Crystal record: La4Rh4AlIn (C2/m)

This crystal was derived from La2Rh2Ga (Cmce) by replacing 50% of the Ga by In in an ordered pattern, then replacing Ga by Al.

How was it computed?
We optimised the atoms and lattice with plane-wave r2SCAN in VASP, keeping the symmetry. For comparison we relaxed it with PBEsol (GPAW), the machine-learned potential SevenNet-l3i5 and optPBE-vdW (VASP).

Computing times, on virtual CPUs of a shared AMD EPYC server
Method | k-points | One run
r2SCAN (VASP) | 6×6×4 | not given
PBEsol (GPAW) | 6×6×4 | 21 min on 8 CPUs
optPBE-vdW (VASP) | 6×6×4 | not given
SevenNet-l3i5 | n/a | under 1 s on 1 CPU
One run is the wall time to compute the 10-atom cell from scratch, at fixed geometry with those k-points, plus any analysis of its bands, orbitals and charges, which differs between methods.

optPBE-vdW is a nonlocal van der Waals functional whose exchange was fitted to molecular dimers. The density of states is a broadened average over interpolated bands, and can be 20% or more from the value at the Fermi level itself.

What does the calculation predict?
Formation energy (eV/atom): r2SCAN gives −0.819, PBEsol gives −0.723, SevenNet-l3i5 gives −0.803, optPBE-vdW gives −0.783
Volume per atom (Å³): r2SCAN gives 22.81, PBEsol gives 22.15, SevenNet-l3i5 gives 23.18, optPBE-vdW gives 23.30
Bulk modulus (GPa): SevenNet-l3i5 gives 81
Density of states at E_F (states/eV per atom): r2SCAN gives 0.72, PBEsol gives 0.78, optPBE-vdW gives 0.83

It has no band gap in r2SCAN, and the states at the Fermi level are mainly La d and Rh d.

What is known of its stability?
At 0 K, SevenNet-l3i5 finds no imaginary vibration in a supercell of 80 atoms.

Where are the atoms?
The crystal is monoclinic (C2/m). Its primitive cell in POSCAR format:
La4Rh4AlIn
1.0
3.0153 -4.9471 0.0616
3.0153 4.9471 -0.0616
0 -0.0836 7.647
In Al Rh La
1 1 4 4
Direct
0.5 0.5 0.5
0 0 0
0.3492 0.149 0.772
0.6508 0.851 0.228
0.149 0.3492 0.228
0.851 0.6508 0.772
0.3389 0.6611 0.8944
0.6611 0.3389 0.1056
0.1616 0.8384 0.4121
0.8384 0.1616 0.5879